Relaxed structures: In2GaAlO6

One point defect at a time was put into In2GaAlO6: O vacancy (next to 1 Al and 1 Ga); In-on-Al antisite; In vacancy (site 2 of 2). The perfect cell has 40 atoms. Its lattice was held, and the atoms relaxed.

A neutral O vacancy (next to 1 Al and 1 Ga) in In2GaAlO6 (R3), 40-atom cell, relaxed in PBEsol (Quantum ESPRESSO):
39
Lattice="0 -6.0362 -4.5806 -5.2275 3.0181 -4.5806 5.2275 3.0181 -4.5806" pbc="T T T"
Ga 0.008 0.012 -11.826
O 0.695 -1.361 -10.334
O -1.426 0.068 -10.168
O 0.739 1.185 -10.238
In 2.628 -1.53 -9.552
In -2.639 -1.467 -9.474
In -0.004 2.987 -9.468
Al 0.088 -0.191 -9.036
O 1.785 3.073 -8.052
O -3.427 -3.011 -7.987
O 1.802 -3.01 -8.014
O -0.864 -1.435 -7.998
O 4.325 -1.437 -8.007
O 1.688 -0.061 -8.039
O -3.537 -0.045 -7.987
O -0.947 4.573 -8.022
Ga 0.004 -3.023 -7.202
Ga -2.606 1.549 -7.203
Ga 2.61 1.52 -7.22
In -0.111 2.928 -6.656
In -2.611 -1.481 -6.518
In 2.619 -1.507 -6.55
O 0.678 -4.269 -5.671
O -1.445 -2.981 -5.68
O 0.751 -1.788 -5.67
O -1.873 0.292 -5.722
O 3.314 0.253 -5.681
O -4.058 1.502 -5.68
O 1.177 1.542 -5.712
O 3.356 2.733 -5.699
O -1.915 2.787 -5.596
In 0.019 0.008 -4.919
Al -0.013 -3.003 -4.329
Al -2.605 1.529 -4.326
Al 2.608 1.532 -4.348
O -0.814 -1.514 -3.439
O 1.707 0.092 -3.427
O -0.9 1.466 -3.421
In 0.009 -0.011 -1.95

A neutral In-on-Al antisite in In2GaAlO6 (R3), 40-atom cell, relaxed in PBEsol (Quantum ESPRESSO):
{"group": "R3", "cell": {"a": 10.455, "c": 13.742}, "sites": [["Al", "9b", 0.0013, 0.5004, 0.3517], ["Ga", "3a", 0, 0, 0.1396], ["Ga", "9b", 0.1696, 0.3396, 0.4773], ["In", "3a", 0, 0, 0.3607], ["In", "3a", 0, 0, 0.6425], ["In", "3a", 0, 0, 0.8577], ["In", "9b", 0.0017, 0.5016, 0.8586], ["In", "9b", 0.0059, 0.5035, 0.6413], ["O", "9b", 0.0031, 0.336, 0.7478], ["O", "9b", 0.0032, 0.6385, 0.2551], ["O", "9b", 0.0096, 0.8426, 0.7513], ["O", "9b", 0.0278, 0.1957, 0.5847], ["O", "9b", 0.1463, 0.006, 0.2451], ["O", "9b", 0.1528, 0.6725, 0.086], ["O", "9b", 0.1638, 0.6689, 0.7483], ["O", "9b", 0.171, 0.4715, 0.586]]}

A neutral In vacancy (site 2 of 2) in In2GaAlO6 (R3), 40-atom cell, spin-polarized, relaxed in PBEsol (Quantum ESPRESSO):
{"group": "R3", "cell": {"a": 10.455, "c": 13.742}, "sites": [["Al", "3a", 0, 0, 0.3521], ["Al", "9b", 0.0016, 0.507, 0.3528], ["Ga", "3a", 0, 0, 0.1425], ["Ga", "9b", 0.004, 0.5029, 0.1391], ["In", "3a", 0, 0, 0.8274], ["In", "9b", 0.0034, 0.4977, 0.6418], ["In", "9b", 0.1671, 0.8313, 0.1933], ["O", "9b", 0.0015, 0.6426, 0.2567], ["O", "9b", 0.0016, 0.8293, 0.0845], ["O", "9b", 0.0029, 0.1393, 0.2546], ["O", "9b", 0.0044, 0.8253, 0.7526], ["O", "9b", 0.0091, 0.3387, 0.7493], ["O", "9b", 0.0381, 0.2191, 0.5847], ["O", "9b", 0.1653, 0.1569, 0.4188], ["O", "9b", 0.1767, 0.4774, 0.5841]]}
